Relaxed structures: Si2Te

In a sheet of Si2Te, one Te atom in 8 was replaced by Cl, Se or Bi. All runs used one cell of 24 atoms, in which the atoms and the in-plane lattice relaxed.

Cl substituting for Te in a sheet of Si2Te, 1 in 8, relaxed in r2SCAN:
24
Lattice="4.0176 7.5758 0 -8.0352 0 0 0 0 20.348" pbc="T T F"
Te -2.009 2.841 6.449
Te 2.009 6.525 6.507
Te -2.009 6.732 6.507
Cl -6.026 2.841 7.062
Si -2.009 0.923 8.124
Si -2.009 4.759 8.124
Si -6.026 0.873 8.332
Si 2.009 4.809 8.332
Si -3.97 0.955 9.458
Si -0.047 0.955 9.458
Si -3.97 4.726 9.458
Si -0.047 4.726 9.458
Si -4.018 6.629 10.832
Si 0 6.629 10.832
Si -3.99 2.841 10.852
Si -0.028 2.841 10.852
Si -6.026 2.841 12.09
Si -2.009 6.635 12.104
Si 2.009 6.623 12.104
Si -2.009 2.841 12.159
Te -2.009 0.925 13.786
Te -6.026 0.956 13.754
Te 2.009 4.726 13.754
Te -2.009 4.757 13.786

Cl substituting for Te in a sheet of Si2Te, 1 in 8, relaxed in PBEsol:
24
Lattice="3.9966 7.5232 0 -7.9931 0 0 0 0 20.348" pbc="T T F"
Te -1.998 2.821 6.44
Te 1.998 6.478 6.503
Te -1.998 6.688 6.503
Cl -5.995 2.821 7.057
Si -1.998 0.915 8.12
Si -1.998 4.727 8.12
Si -5.995 0.869 8.341
Si 1.998 4.773 8.341
Si -3.943 0.95 9.458
Si -0.054 0.95 9.458
Si -3.943 4.693 9.458
Si -0.054 4.693 9.458
Si -3.997 6.583 10.832
Si 0 6.583 10.832
Si -3.966 2.821 10.855
Si -0.031 2.821 10.855
Si -5.995 2.821 12.08
Si -1.998 6.591 12.099
Si 1.998 6.575 12.099
Si -1.998 2.821 12.166
Te -1.998 0.912 13.795
Te -5.995 0.952 13.756
Te -1.998 4.73 13.795
Te 1.998 4.69 13.756

Bi substituting for Te in a sheet of Si2Te, 1 in 8, relaxed in r2SCAN:
24
Lattice="3.9321 7.7023 0 -7.8643 0 0 0 0 20.348" pbc="T T F"
Bi -5.898 2.888 6.302
Te -1.966 2.888 6.563
Te -1.966 6.709 6.562
Te 1.966 6.77 6.562
Si -5.898 0.996 8.129
Si 1.966 4.78 8.129
Si -1.966 0.96 8.211
Si -1.966 4.817 8.211
Si -3.957 0.956 9.499
Si 0.025 0.956 9.499
Si -3.957 4.82 9.499
Si 0.025 4.82 9.499
Si -3.941 2.888 10.857
Si 0.009 2.888 10.857
Si -3.932 6.74 10.873
Si 0 6.74 10.873
Si -5.898 2.888 12.195
Si -1.966 2.888 12.172
Si -1.966 6.745 12.194
Si 1.966 6.734 12.194
Te -5.898 0.968 13.835
Te -1.966 0.969 13.814
Te -1.966 4.808 13.814
Te 1.966 4.809 13.835

Bi substituting for Te in a sheet of Si2Te, 1 in 8, relaxed in PBEsol:
24
Lattice="3.9091 7.6646 0 -7.8181 0 0 0 0 20.348" pbc="T T F"
Bi -5.864 2.874 6.301
Te -1.955 2.874 6.569
Te -1.955 6.679 6.575
Te 1.955 6.734 6.575
Si -5.864 1.003 8.137
Si 1.955 4.745 8.137
Si -1.955 0.959 8.227
Si -1.955 4.789 8.227
Si -3.938 0.95 9.501
Si 0.029 0.95 9.501
Si -3.938 4.798 9.501
Si 0.029 4.798 9.501
Si -3.919 2.874 10.854
Si 0.01 2.874 10.854
Si -3.909 6.707 10.873
Si 0 6.707 10.873
Si -5.864 2.874 12.181
Si -1.955 2.874 12.154
Si -1.955 6.713 12.186
Si 1.955 6.7 12.186
Te -5.864 0.966 13.827
Te -1.955 0.968 13.803
Te -1.955 4.781 13.803
Te 1.955 4.783 13.827
